Relaxed structures: ZrTiS3Se

In ZrTiS3Se, one Se atom in 4 was replaced by As or Bi. All runs used one cell of 24 atoms, in which the atoms and the lattice relaxed.

ZrTiS3Se (P3m1), relaxed in r2SCAN+D3(BJ) (VASP):
{"group": "P3m1", "cell": {"a": 3.577, "c": 11.659}, "sites": [["S", "1b", "1/3", "2/3", 0.1339], ["S", "1b", "1/3", "2/3", 0.612], ["S", "1c", "2/3", "1/3", 0.3831], ["Se", "1c", "2/3", "1/3", 0.8647], ["Ti", "1a", 0, 0, 0.4975], ["Zr", "1a", 0, 0, 0.0087]]}

ZrTiS3Se (P3m1), relaxed in rev-vdW-DF2 (VASP):
{"group": "P3m1", "cell": {"a": 3.556, "c": 11.617}, "sites": [["S", "1b", "1/3", "2/3", 0.3855], ["S", "1b", "1/3", "2/3", 0.8635], ["S", "1c", "2/3", "1/3", 0.6192], ["Se", "1c", "2/3", "1/3", 0.1386], ["Ti", "1a", 0, 0, 0.5024], ["Zr", "1a", 0, 0, 0.9909]]}

As substituting for Se in ZrTiS3Se (P3m1), 1 in 4, relaxed in r2SCAN+D3(BJ) (VASP):
{"group": "P3m1", "cell": {"a": 7.111, "c": 11.629}, "sites": [["As", "1a", 0, 0, 0.8569], ["S", "1a", 0, 0, 0.3824], ["S", "1b", "1/3", "2/3", 0.1354], ["S", "1b", "1/3", "2/3", 0.6132], ["S", "3d", 0.331, 0.1655, 0.6142], ["S", "3d", 0.3352, 0.1676, 0.1353], ["S", "3d", 0.5007, 0.0015, 0.3831], ["Se", "3d", 0.5002, 0.0005, 0.8618], ["Ti", "1c", "2/3", "1/3", 0.5024], ["Ti", "3d", 0.1673, 0.3346, 0.4969], ["Zr", "1c", "2/3", "1/3", 0.0078], ["Zr", "3d", 0.1658, 0.3316, 0.0094]]}

As substituting for Se in ZrTiS3Se (P3m1), 1 in 4, relaxed in rev-vdW-DF2 (VASP):
{"group": "P3m1", "cell": {"a": 7.071, "c": 11.569}, "sites": [["As", "1a", 0, 0, 0.8518], ["S", "1a", 0, 0, 0.3802], ["S", "1b", "1/3", "2/3", 0.138], ["S", "1b", "1/3", "2/3", 0.6159], ["S", "3d", 0.3302, 0.1651, 0.6172], ["S", "3d", 0.3348, 0.1674, 0.1378], ["S", "3d", 0.501, 0.002, 0.3811], ["Se", "3d", 0.5002, 0.0004, 0.8584], ["Ti", "1c", "2/3", "1/3", 0.5038], ["Ti", "3d", 0.1675, 0.335, 0.4968], ["Zr", "1c", "2/3", "1/3", 0.008], ["Zr", "3d", 0.1662, 0.3323, 0.0095]]}

Bi substituting for Se in ZrTiS3Se (P3m1), 1 in 4, relaxed in r2SCAN+D3(BJ) (VASP):
{"group": "P3m1", "cell": {"a": 7.088, "c": 11.939}, "sites": [["Bi", "1a", 0, 0, 0.8288], ["S", "1a", 0, 0, 0.3817], ["S", "1b", "1/3", "2/3", 0.1432], ["S", "1b", "1/3", "2/3", 0.6081], ["S", "3d", 0.331, 0.1655, 0.6083], ["S", "3d", 0.336, 0.168, 0.1375], ["S", "3d", 0.501, 0.002, 0.3816], ["Se", "3d", 0.0013, 0.5006, 0.8694], ["Ti", "1c", "2/3", "1/3", 0.5015], ["Ti", "3d", 0.1684, 0.3368, 0.492], ["Zr", "1c", "2/3", "1/3", 0.0106], ["Zr", "3d", 0.169, 0.3379, 0.0198]]}

Bi substituting for Se in ZrTiS3Se (P3m1), 1 in 4, relaxed in rev-vdW-DF2 (VASP):
{"group": "P3m1", "cell": {"a": 7.041, "c": 11.895}, "sites": [["Bi", "1a", 0, 0, 0.8246], ["S", "1a", 0, 0, 0.3796], ["S", "1b", "1/3", "2/3", 0.1463], ["S", "1b", "1/3", "2/3", 0.6105], ["S", "3d", 0.3303, 0.1651, 0.6108], ["S", "3d", 0.3354, 0.1677, 0.1407], ["S", "3d", 0.5013, 0.0027, 0.3793], ["Se", "3d", 0.001, 0.5005, 0.866], ["Ti", "1c", "2/3", "1/3", 0.502], ["Ti", "3d", 0.1686, 0.3371, 0.4917], ["Zr", "1c", "2/3", "1/3", 0.0121], ["Zr", "3d", 0.1692, 0.3384, 0.0197]]}
